Relaxed structures: MgHfZn

In MgHfZn, every Hf atom was replaced by Sc, Ti, Mn or Zr. Each began in the structure of MgHfZn, and the atoms and the lattice relaxed within its symmetry.

MgHfZn (P4/nmm), relaxed in PBEsol:
{"group": "P4/nmm", "origin": 2, "cell": {"a": 3.229, "c": 10.817}, "sites": [["Hf", "2c", 0.25, 0.25, 0.5948], ["Mg", "2c", 0.25, 0.25, 0.9017], ["Zn", "2c", 0.25, 0.25, 0.2462]]}

MgHfZn (P4/nmm), relaxed in r2SCAN+rVV10:
{"group": "P4/nmm", "origin": 2, "cell": {"a": 3.261, "c": 10.685}, "sites": [["Hf", "2c", 0.25, 0.25, 0.5951], ["Mg", "2c", 0.25, 0.25, 0.9021], ["Zn", "2c", 0.25, 0.25, 0.2448]]}

MgHfZn (P4/nmm), relaxed in HSE06:
{"group": "P4/nmm", "origin": 2, "cell": {"a": 3.292, "c": 10.846}, "sites": [["Hf", "2c", 0.25, 0.25, 0.5935], ["Mg", "2c", 0.25, 0.25, 0.9028], ["Zn", "2c", 0.25, 0.25, 0.2454]]}

MgScZn (P4/nmm), relaxed in PBEsol:
{"group": "P4/nmm", "origin": 2, "cell": {"a": 3.223, "c": 11.203}, "sites": [["Mg", "2c", 0.25, 0.25, 0.9031], ["Sc", "2c", 0.25, 0.25, 0.6011], ["Zn", "2c", 0.25, 0.25, 0.2456]]}

MgScZn (P4/nmm), relaxed in r2SCAN+rVV10:
{"group": "P4/nmm", "origin": 2, "cell": {"a": 3.225, "c": 11.317}, "sites": [["Mg", "2c", 0.25, 0.25, 0.9049], ["Sc", "2c", 0.25, 0.25, 0.6043], ["Zn", "2c", 0.25, 0.25, 0.2409]]}

MgScZn (P4/nmm), relaxed in HSE06:
{"group": "P4/nmm", "origin": 2, "cell": {"a": 3.28, "c": 11.295}, "sites": [["Mg", "2c", 0.25, 0.25, 0.9047], ["Sc", "2c", 0.25, 0.25, 0.6028], ["Zn", "2c", 0.25, 0.25, 0.2428]]}

MgTiZn (P4/nmm), relaxed in PBEsol:
{"group": "P4/nmm", "origin": 2, "cell": {"a": 3.168, "c": 10.303}, "sites": [["Mg", "2c", 0.25, 0.25, 0.8907], ["Ti", "2c", 0.25, 0.25, 0.5794], ["Zn", "2c", 0.25, 0.25, 0.2761]]}

MgTiZn (P4/nmm), relaxed in r2SCAN+rVV10:
{"group": "P4/nmm", "origin": 2, "cell": {"a": 3.171, "c": 10.34}, "sites": [["Mg", "2c", 0.25, 0.25, 0.8916], ["Ti", "2c", 0.25, 0.25, 0.5809], ["Zn", "2c", 0.25, 0.25, 0.2737]]}

MgTiZn (P4/nmm), relaxed in HSE06:
{"group": "P4/nmm", "origin": 2, "cell": {"a": 3.19, "c": 10.422}, "sites": [["Mg", "2c", 0.25, 0.25, 0.892], ["Ti", "2c", 0.25, 0.25, 0.5798], ["Zn", "2c", 0.25, 0.25, 0.2742]]}

MgMnZn (P4/nmm), relaxed in PBEsol:
{"group": "P4/nmm", "origin": 2, "cell": {"a": 2.84, "c": 10.816}, "sites": [["Mg", "2c", 0.25, 0.25, 0.8841], ["Mn", "2c", 0.25, 0.25, 0.553], ["Zn", "2c", 0.25, 0.25, 0.2997]]}

MgMnZn (P4/nmm), relaxed in r2SCAN+rVV10:
{"group": "P4/nmm", "origin": 2, "cell": {"a": 2.857, "c": 10.694}, "sites": [["Mg", "2c", 0.25, 0.25, 0.8841], ["Mn", "2c", 0.25, 0.25, 0.5527], ["Zn", "2c", 0.25, 0.25, 0.2995]]}

MgMnZn (P4/nmm), relaxed in HSE06:
{"group": "P4/nmm", "origin": 2, "cell": {"a": 2.87, "c": 10.872}, "sites": [["Mg", "2c", 0.25, 0.25, 0.8849], ["Mn", "2c", 0.25, 0.25, 0.5487], ["Zn", "2c", 0.25, 0.25, 0.3029]]}

MgZrZn (P4/nmm), relaxed in r2SCAN+rVV10:
{"group": "P4/nmm", "origin": 2, "cell": {"a": 3.111, "c": 11.977}, "sites": [["Mg", "2c", 0.25, 0.25, 0.9052], ["Zn", "2c", 0.25, 0.25, 0.2395], ["Zr", "2c", 0.25, 0.25, 0.5979]]}

MgTiZn (P4/nmm), held on the lattice of MgHfZn, relaxed in r2SCAN:
{"group": "P4/nmm", "origin": 2, "cell": {"a": 3.276, "c": 10.708}, "sites": [["Mg", "2c", 0.25, 0.25, 0.8849], ["Ti", "2c", 0.25, 0.25, 0.5772], ["Zn", "2c", 0.25, 0.25, 0.2845]]}

MgTiZn (P4/nmm), held on the lattice of MgHfZn, relaxed in PBEsol:
{"group": "P4/nmm", "origin": 2, "cell": {"a": 3.229, "c": 10.817}, "sites": [["Mg", "2c", 0.25, 0.25, 0.8837], ["Ti", "2c", 0.25, 0.25, 0.5761], ["Zn", "2c", 0.25, 0.25, 0.2855]]}

MgTiZn (P4/nmm), held on the lattice of MgHfZn, relaxed in r2SCAN+rVV10:
{"group": "P4/nmm", "origin": 2, "cell": {"a": 3.261, "c": 10.683}, "sites": [["Mg", "2c", 0.25, 0.25, 0.8852], ["Ti", "2c", 0.25, 0.25, 0.5775], ["Zn", "2c", 0.25, 0.25, 0.2838]]}

MgTiZn (P4/nmm), held on the lattice of MgHfZn, relaxed in HSE06:
{"group": "P4/nmm", "origin": 2, "cell": {"a": 3.292, "c": 10.853}, "sites": [["Mg", "2c", 0.25, 0.25, 0.8846], ["Ti", "2c", 0.25, 0.25, 0.5759], ["Zn", "2c", 0.25, 0.25, 0.2857]]}
